CaSTe4 (Cmcm)

CaSTe4 was built from CaSO4 (Cmcm) by replacing O by Te.

Structure relaxed by r2SCAN in the program VASP. Relaxed separately: PBEsol (VASP) and the machine-learned potential MACE-MPA-0.

Computing times, on virtual CPUs of a shared Intel Xeon server
Method | k-points | One run
r2SCAN (VASP) | 6×6×4 | not given
r2SCAN (GPAW) | 6×6×4 | 12 min on 8 CPUs
PBEsol (VASP) | 6×6×4 | not given
SCAN (VASP) | 6×6×4 | not given
HSE06+D3(BJ) (VASP) | 3×3×2 | not given
MACE-MPA-0 | n/a | under 1 s on 1 CPU
One run is the wall time to compute the 12-atom cell from scratch, at fixed geometry with those k-points, plus any analysis of its bands, orbitals and charges, which differs between methods.

An atom moved by 1.0 Å as the cell relaxed, so its bonds may not be those that it was built with. A machine-learned potential finds that this structure, once disturbed, distorts and gains at least 67 meV per atom. The formation energy's elemental references include the S8 molecule. The density of states is a broadened average over interpolated bands, and can be 20% or more from the value at the Fermi level itself.

Method | Formation energy (eV/atom) | Volume per atom (Å³) | Density of states within 0.4 eV of E_F (states/eV per atom) | Highest phonon at Γ (cm⁻¹)
r2SCAN | −0.416 | 36.90 | 0.33 | n/a
PBEsol | −0.336 | 33.96 | 0.31 | 264
MACE-MPA-0 | −0.386 | 37.18 | n/a | 283

It has no band gap in r2SCAN, and the states at the Fermi level are mainly Te p.

At 0 K, PBEsol finds it unstable, with imaginary vibration at the zone centre (down to 45i cm⁻¹).

{"space_group": "Cmcm (No. 63)", "abc_angstrom": [9.59, 8.811, 10.482], "angles": [90, 90, 90], "sites": [["Te", "8g", 0.2804, 0.4189, 0.25], ["Te", "8f", 0, 0.3572, 0.0568], ["S", "4c", 0, 0.06, 0.25], ["Ca", "4c", 0, 0.6404, 0.25]]}